Trigonal GaAl5N5P from first principles

The starting structure is that of AlN (P6_3mc), with 1/6 of the N replaced by P and 1/6 of the Al replaced by Ga in one ordered arrangement.

Method
r2SCAN: meta-GGA DFT (VASP), gave the structure
HSE06: hybrid DFT (VASP), at the r2SCAN geometry
PBEsol: plane-wave DFT (VASP), relaxed for itself

Computing times, on virtual CPUs of a shared Intel Xeon server
Method | k-points | One run
r2SCAN (VASP) | 5×5×5 | not given
PBEsol (VASP) | 5×5×5 | not given
r2SCAN+D3(BJ) (GPAW) | 5×5×5 | 6.6 min on 2 CPUs
r2SCANh (VASP) | 3×3×3 | not given
HSE06 (VASP) | 3×3×3 | not given
One run is the wall time to compute the 12-atom cell from scratch, at fixed geometry with those k-points, plus any analysis of its bands, orbitals and charges, which differs between methods.

The formation energy's elemental references include orthorhombic P. The thermal expansion is from quasi-harmonic theory to first order, for the perfect crystal. Against 74 measured crystals, r2SCAN's mean coefficient was typically 10% off, and one time in ten 30% or more. PBEsol's was no worse, at 9% and 21%. The phonons were computed in supercells, with k-meshes of their own. The learned potential's expansion is only a rough guide: typically 10% off PBEsol's, and at times a third or more.

Structure
The crystal is trigonal, R3 (No. 146, hexagonal axes), with a = 5.616 Å, c = 15.720 Å. Its sites are N 9b (0.3311, 0.3282, 0.2082), 3a (0, 0, 0.0330), 3a (0, 0, 0.3776); Al 3a (0, 0, 0.8465), 9b (0.3259, 0.2841, 0.3290), 3a (0, 0, 0.5053); P 3a (0, 0, 0.7050); Ga 3a (0, 0, 0.1609).

Properties
Property | r2SCAN | HSE06 | PBEsol
Band gap (eV) | 2.73 | 3.33 | 2.12
Formation energy (eV/atom) | −1.193 | n/a | −1.059
Volume per atom (Å³) | 11.93 | n/a | 11.95
Mean linear thermal expansion coefficient at 300 K (10⁻⁶/K) | 3.49 | n/a | 3.56

In r2SCAN the gap is direct; the valence edge is mainly N p and P p; the conduction edge is mainly N s and Ga s.

Stability
At 0 K, r2SCAN finds no imaginary vibration at the zone centre.